Relaxed structures: PtPdSi2

Films of PtPdSi2 with (100) faces were cut to different thicknesses. Each has the bulk's composition, and bare surfaces. Indices refer to the conventional cell of the ordered crystal (Pmn21). The in-plane lattice was held at the bulk's, and all atoms relaxed.

The (100) surface of PtPdSi2 (Pmn21), 3.5 Å film, relaxed in PBEsol (VASP):
8
Lattice="5.5497 0 0 0 5.9829 0 0 0 14.7695" pbc="T T F"
Si 0 0 6.107
Si 2.775 2.992 6.107
Pt 1.387 1.496 7.384
Pd 4.162 1.496 7.384
Pd 1.387 4.487 7.385
Pt 4.162 4.487 7.385
Si 2.775 0 8.663
Si 0 2.991 8.663

The (100) surface of PtPdSi2 (Pmn21), 7.1 Å film, relaxed in PBEsol (VASP):
16
Lattice="5.5497 0 0 0 5.9829 0 0 0 18.3084" pbc="T T F"
Si 2.387 2.616 6.524
Si 5.124 0.378 6.578
Pt 4.21 4.152 6.687
Pd 1.446 4.814 6.659
Pt 1.375 1.184 8.197
Si 0.349 3.458 8.248
Pd 4.144 1.82 8.329
Si 3.157 5.51 8.278
Si 2.393 2.519 10.03
Pd 1.406 4.812 9.98
Si 5.201 0.466 10.061
Pt 4.175 4.175 10.112
Pt 1.34 1.161 11.621
Pd 4.104 1.822 11.649
Si 0.426 3.37 11.73
Si 3.163 5.607 11.784
